Computed properties of Ga5AsSe4 (Immm)

Ga5AsSe4 was built from Sc5AsSe4 (Immm) by replacing Sc by Ga.

Method
The DFT code relaxed the cell in r2SCAN, with the DFT code's soft PAW datasets, plane waves to 500 eV, Gaussian smearing of 0.1 eV. A copy was also relaxed with PBEsol and the machine-learned potential MACE-MPA-0.

Computing times, on virtual CPUs of a shared AMD EPYC server
Method | k-points | One run
r2SCAN | 8×8×8 | 2.3 min on 1 CPU
PBEsol | 8×8×8 | 80 s on 1 CPU
r2SCAN (second run) | 8×8×8 | 75 s on 1 CPU
HSE06 | 8×8×8 | 66 s on 16 CPUs
MACE-MPA-0 | n/a | under 1 s on 1 CPU
One run is the wall time to compute the 10-atom cell from scratch, at fixed geometry with those k-points, plus any analysis of its bands, orbitals and charges, which differs between methods.

The density of states is a broadened average over interpolated bands, and can be 20% or more from the value at the Fermi level itself.

Properties
Property | r2SCAN | PBEsol | MACE-MPA-0
Formation energy (eV/atom) | −0.356 | −0.354 | −0.347
Volume per atom (Å³) | 20.03 | 19.62 | 20.94
Bulk modulus (GPa) | n/a | n/a | 57
Density of states at E_F (states/eV per atom) | 0.29 | 0.29 | n/a

It has no band gap in r2SCAN, and the states at the Fermi level are mainly Ga s, Se p and Ga p. It has none in HSE06 either.

Stability
At 0 K, MACE-MPA-0 finds no imaginary vibration in a supercell of 80 atoms.

Structure
The crystal is orthorhombic (Immm). Its primitive cell in extended XYZ format, in Å:
10
Lattice="-3.8322 0 0 0 5.43 0 1.9161 -2.715 -9.6263" pbc="T T T"
Ga 0 0 0
Ga -1.916 2.715 -5.743
Ga 0 0 -3.883
Ga -1.916 2.715 -1.799
Ga 0 0 -7.828
As 0 2.715 0
Se 0 2.715 -7.64
Se -1.916 0 -1.987
Se 0 2.715 -3.835
Se -1.916 0 -5.791